Trigonal In2As4N3Sb3 from first principles

This crystal was built from Ga2Al4N3Sb3 (P3m1; itself made from AlN by substitution) by replacing Ga by In, then replacing Al by As.

How was it computed?
r2SCAN+rVV10: meta-GGA DFT (our DFT code), gave the structure
rVV10: plane-wave DFT (our DFT code), relaxed for itself

Computing times, on virtual CPUs of a shared Intel Xeon (Granite Rapids) server
Method | k-points | One run
r2SCAN+rVV10 (our DFT code) | 10×10×1 | 2.9 min on 1 CPU
r2SCAN+rVV10 (VASP) | 10×10×1 | not given
rVV10 (our DFT code) | 10×10×1 | 91 s on 1 CPU
r2SCAN+SOC (our DFT code) | 10×10×1 | 6.2 min on 2 CPUs
One run is the wall time to compute the 12-atom cell from scratch, at fixed geometry with those k-points, plus any analysis of its bands, orbitals and charges, which differs between methods.

An atom moved by 1.0 Å as the cell relaxed, so its bonds may not be those that it was built with. A machine-learned potential finds that this structure, once disturbed, distorts and gains at least 129 meV per atom. The density of states is a broadened average over interpolated bands, and can be 20% or more from the value at the Fermi level itself.

Where are the atoms?
The crystal is trigonal (P3m1). Its primitive cell in POSCAR format:
In2As4N3Sb3
1.0
3.2004 0 0
-1.6002 2.7716 0
0 0 28.0952
N As In Sb
3 4 2 3
Direct
0 0 0.2991
0.6667 0.3333 0.4542
0 0 0.9563
0.6667 0.3333 0.3316
0 0 0.4788
0.6667 0.3333 0.6847
0 0 0.8917
0 0 0.2137
0.6667 0.3333 0.9953
0.6667 0.3333 0.0963
0 0 0.5801
0.6667 0.3333 0.778

What does the calculation predict?
Property | r2SCAN+rVV10 | rVV10
Formation energy (eV/atom) | 0.416 | 0.403
Volume per atom (Å³) | 20.77 | 22.12
Density of states within 0.4 eV of E_F (states/eV per atom) | 0.40 | 0.45

It has no band gap in r2SCAN+rVV10.

What is known of its stability?
In r2SCAN+rVV10 it is unstable against its elements.